Relaxed structures: Zn4SSeTe2

Films of Zn4SSeTe2 with (010) faces were cut to different thicknesses. Each has the bulk's composition, and bare surfaces. Indices refer to the conventional cell of the ordered crystal (Cm). The in-plane lattice was held at the bulk's, and all atoms relaxed.

The (010) surface of Zn4SSeTe2 (Cm), 4.2 Å film, relaxed in PBE:
16
Lattice="7.2017 0 0 -2.4513 13.5613 0 0 0 15.0841" pbc="T T F"
Te 1.373 5.998 6.032
Te -1.094 9.572 6.057
Se 3.805 2.564 6.485
S 3.716 12.883 6.71
Zn 1.046 8.411 7.011
Zn 3.488 4.892 7.116
Zn -1.521 11.837 7.311
Zn 5.776 1.477 7.431
Zn 4.55 8.258 7.653
Zn -0.296 5.056 7.773
Zn 2.262 11.672 7.968
Zn 2.272 1.63 8.073
S 4.942 6.103 8.374
Se 2.579 9.345 8.599
Te 0.132 2.792 9.027
Te 0.148 12.779 9.052

The (010) surface of Zn4SSeTe2 (Cm), 6.3 Å film, relaxed in PBE:
24
Lattice="7.2017 0 0 -2.4513 13.5613 0 0 0 17.1682" pbc="T T F"
Te -1.345 9.286 6.23
Te 1.31 5.95 6.257
Se 3.728 2.599 6.403
S 3.488 12.729 6.538
Zn 5.767 1.417 6.936
Zn 1.014 8.44 6.931
Zn -1.668 11.777 6.901
Zn 3.601 4.942 7.016
Zn 2.739 1.933 8.584
Te 0.17 2.661 8.584
Zn 0.096 5.336 8.584
S 4.966 6.02 8.584
Zn 4.861 8.451 8.584
Se 2.512 9.436 8.584
Zn 2.58 11.965 8.584
Te 0.051 12.828 8.584
Zn 5.767 1.417 10.232
Zn 3.601 4.942 10.152
Zn 1.014 8.44 10.237
Zn -1.668 11.777 10.267
S 3.488 12.729 10.631
Se 3.728 2.599 10.765
Te 1.31 5.95 10.911
Te -1.345 9.286 10.938

The (010) surface of Zn4SSeTe2 (Cm), 8.3 Å film, relaxed in PBE:
32
Lattice="7.2017 0 0 -2.4513 13.5613 0 0 0 19.2523" pbc="T T F"
Te -1.297 9.3 6.144
Te 1.278 5.963 6.209
Se 3.694 2.593 6.374
S 3.513 12.707 6.573
Zn 5.69 1.378 7.016
Zn 0.995 8.424 7.032
Zn -1.647 11.743 6.971
Zn 3.493 4.899 7.113
Zn -0.07 5.267 8.386
Zn 4.814 8.396 8.389
Zn 2.615 1.872 8.451
S 4.862 5.991 8.634
Zn 2.594 11.923 8.565
Te 0.058 12.793 8.643
Te 0.066 2.612 8.658
Se 2.519 9.408 8.656
Se 3.744 2.628 10.596
Te 1.284 6.012 10.609
Te -1.16 9.392 10.594
S 3.636 12.772 10.618
Zn 3.819 5.143 10.688
Zn 1.389 8.653 10.801
Zn 6.039 1.615 10.863
Zn -1.295 12.048 10.866
Zn 2.267 11.68 12.139
Zn 2.22 1.644 12.22
Zn 4.465 8.159 12.237
Zn -0.421 4.963 12.281
S 4.739 5.926 12.679
Se 2.468 9.374 12.878
Te 0.052 12.743 13.044
Te -0.071 2.519 13.108

The (010) surface of Zn4SSeTe2 (Cm), 10.4 Å film, relaxed in PBE:
40
Lattice="7.2017 0 0 -2.4513 13.5613 0 0 0 21.3364" pbc="T T F"
Te 1.287 5.95 6.235
Te -1.349 9.258 6.172
Se 3.665 2.584 6.416
S 3.446 12.671 6.598
Zn -1.706 11.718 6.932
Zn 5.667 1.353 6.969
Zn 0.967 8.414 7.01
Zn 3.506 4.894 7.138
Zn -0.034 5.264 8.442
Zn 4.789 8.378 8.45
Zn 2.625 1.879 8.534
Te 0.077 2.606 8.555
Se 2.492 9.407 8.621
Zn 2.544 11.916 8.627
Te 0.018 12.791 8.566
S 4.888 5.979 8.658
Zn 6.029 1.59 10.668
Se 3.748 2.629 10.668
Zn 3.872 5.145 10.668
Te 1.303 5.981 10.668
Zn 1.324 8.624 10.668
Te -1.245 9.334 10.668
Zn -1.4 12.004 10.668
S 3.546 12.747 10.668
S 4.888 5.979 12.678
Se 2.492 9.407 12.715
Zn 2.544 11.916 12.709
Zn 2.625 1.879 12.802
Te 0.077 2.606 12.782
Te 0.018 12.791 12.771
Zn -0.034 5.264 12.895
Zn 4.789 8.378 12.887
Zn 3.506 4.894 14.198
Zn 0.967 8.414 14.326
Zn 5.667 1.353 14.367
Zn -1.706 11.718 14.405
S 3.446 12.671 14.738
Se 3.665 2.584 14.921
Te 1.287 5.95 15.101
Te -1.349 9.258 15.164
